Relaxed structures: WMoN2

In WMoN2, one N atom in 16 was replaced by C, S or Cl. All runs used one cell of 32 atoms, in which the atoms and the lattice relaxed.

WMoN2 (P63/mmc), relaxed in r2SCAN:
{"group": "P6_3/mmc", "cell": {"a": 2.838, "c": 11.505}, "sites": [["Mo", "2b", 0, 0, 0.25], ["N", "4f", "1/3", "2/3", 0.6286], ["W", "2a", 0, 0, 0]]}

C substituting for N in WMoN2 (P63/mmc), 1 in 16, relaxed in r2SCAN:
{"group": "P3m1", "cell": {"a": 5.687, "c": 11.487}, "sites": [["C", "1a", 0, 0, 0.3711], ["Mo", "1b", "1/3", "2/3", 0.2507], ["Mo", "1b", "1/3", "2/3", 0.7501], ["Mo", "3d", 0.3328, 0.1664, 0.2505], ["Mo", "3d", 0.3337, 0.1669, 0.7498], ["N", "1a", 0, 0, 0.1286], ["N", "1c", "2/3", "1/3", 0.6305], ["N", "1c", "2/3", "1/3", 0.8718], ["N", "3d", 0.002, 0.501, 0.1287], ["N", "3d", 0.1666, 0.3333, 0.8712], ["N", "3d", 0.1666, 0.3333, 0.6281], ["N", "3d", 0.5003, 0.0006, 0.3718], ["W", "1b", "1/3", "2/3", 0.0007], ["W", "1b", "1/3", "2/3", 0.5007], ["W", "3d", 0.3291, 0.1646, 0.4986], ["W", "3d", 0.3336, 0.1668, 0]]}

C substituting for N in WMoN2 (P63/mmc), 1 in 16, relaxed in PBE:
{"group": "P3m1", "cell": {"a": 5.717, "c": 11.51}, "sites": [["C", "1a", 0, 0, 0.3715], ["Mo", "1b", "1/3", "2/3", 0.2508], ["Mo", "1b", "1/3", "2/3", 0.7501], ["Mo", "3d", 0.3328, 0.1664, 0.2504], ["Mo", "3d", 0.3337, 0.1669, 0.7498], ["N", "1a", 0, 0, 0.1281], ["N", "1c", "2/3", "1/3", 0.6304], ["N", "1c", "2/3", "1/3", 0.8725], ["N", "3d", 0.0021, 0.501, 0.1281], ["N", "3d", 0.1666, 0.3333, 0.8718], ["N", "3d", 0.1666, 0.3333, 0.6276], ["N", "3d", 0.5003, 0.0005, 0.3722], ["W", "1b", "1/3", "2/3", 0.0007], ["W", "1b", "1/3", "2/3", 0.5007], ["W", "3d", 0.3298, 0.1649, 0.4986], ["W", "3d", 0.3336, 0.1668, 0]]}

S substituting for N in WMoN2 (P63/mmc), 1 in 16, relaxed in r2SCAN:
{"group": "P3m1", "cell": {"a": 5.734, "c": 11.594}, "sites": [["Mo", "1b", "1/3", "2/3", 0.2494], ["Mo", "1b", "1/3", "2/3", 0.7503], ["Mo", "3d", 0.3314, 0.1657, 0.7529], ["Mo", "3d", 0.3466, 0.1733, 0.244], ["N", "1a", 0, 0, 0.1262], ["N", "1c", "2/3", "1/3", 0.64], ["N", "1c", "2/3", "1/3", 0.8739], ["N", "3d", 0.0041, 0.502, 0.1218], ["N", "3d", 0.1666, 0.3332, 0.8706], ["N", "3d", 0.1669, 0.3337, 0.6283], ["N", "3d", 0.5016, 0.0031, 0.369], ["S", "1a", 0, 0, 0.3798], ["W", "1b", "1/3", "2/3", 0.5006], ["W", "1b", "1/3", "2/3", 0.9979], ["W", "3d", 0.3326, 0.1663, 0.9998], ["W", "3d", 0.355, 0.1775, 0.5074]]}

S substituting for N in WMoN2 (P63/mmc), 1 in 16, relaxed in PBE:
{"group": "P3m1", "cell": {"a": 5.765, "c": 11.623}, "sites": [["Mo", "1b", "1/3", "2/3", 0.2494], ["Mo", "1b", "1/3", "2/3", 0.7502], ["Mo", "3d", 0.3314, 0.1657, 0.7529], ["Mo", "3d", 0.3469, 0.1735, 0.2438], ["N", "1a", 0, 0, 0.1252], ["N", "1c", "2/3", "1/3", 0.6399], ["N", "1c", "2/3", "1/3", 0.8748], ["N", "3d", 0.0041, 0.502, 0.1215], ["N", "3d", 0.1665, 0.3331, 0.8713], ["N", "3d", 0.167, 0.3341, 0.628], ["N", "3d", 0.5014, 0.0028, 0.3699], ["S", "1a", 0, 0, 0.3788], ["W", "1b", "1/3", "2/3", 0.5003], ["W", "1b", "1/3", "2/3", 0.9978], ["W", "3d", 0.3327, 0.1664, 0.9997], ["W", "3d", 0.3537, 0.1768, 0.5076]]}

Cl substituting for N in WMoN2 (P63/mmc), 1 in 16, relaxed in r2SCAN:
{"group": "P3m1", "cell": {"a": 5.73, "c": 11.65}, "sites": [["Cl", "1a", 0, 0, 0.3814], ["Mo", "1b", "1/3", "2/3", 0.2491], ["Mo", "1b", "1/3", "2/3", 0.7505], ["Mo", "3d", 0.3295, 0.1647, 0.7534], ["Mo", "3d", 0.3531, 0.1766, 0.2415], ["N", "1a", 0, 0, 0.1305], ["N", "1c", "2/3", "1/3", 0.6399], ["N", "1c", "2/3", "1/3", 0.8802], ["N", "3d", 0.0021, 0.5011, 0.117], ["N", "3d", 0.1666, 0.3332, 0.8698], ["N", "3d", 0.167, 0.334, 0.6286], ["N", "3d", 0.5017, 0.0033, 0.3701], ["W", "1b", "1/3", "2/3", 0.5002], ["W", "1b", "1/3", "2/3", 0.998], ["W", "3d", 0.3225, 0.1612, 0.9989], ["W", "3d", 0.3572, 0.1786, 0.5107]]}

Cl substituting for N in WMoN2 (P63/mmc), 1 in 16, relaxed in PBE:
{"group": "P3m1", "cell": {"a": 5.758, "c": 11.681}, "sites": [["Cl", "1a", 0, 0, 0.3808], ["Mo", "1b", "1/3", "2/3", 0.2489], ["Mo", "1b", "1/3", "2/3", 0.7504], ["Mo", "3d", 0.3298, 0.1649, 0.7537], ["Mo", "3d", 0.352, 0.176, 0.2417], ["N", "1a", 0, 0, 0.1289], ["N", "1c", "2/3", "1/3", 0.6394], ["N", "1c", "2/3", "1/3", 0.8793], ["N", "3d", 0.0027, 0.5014, 0.1175], ["N", "3d", 0.1666, 0.3332, 0.8704], ["N", "3d", 0.1671, 0.3341, 0.628], ["N", "3d", 0.5014, 0.0029, 0.3702], ["W", "1b", "1/3", "2/3", 0.4996], ["W", "1b", "1/3", "2/3", 0.9979], ["W", "3d", 0.3263, 0.1631, 0.9991], ["W", "3d", 0.3555, 0.1778, 0.511]]}
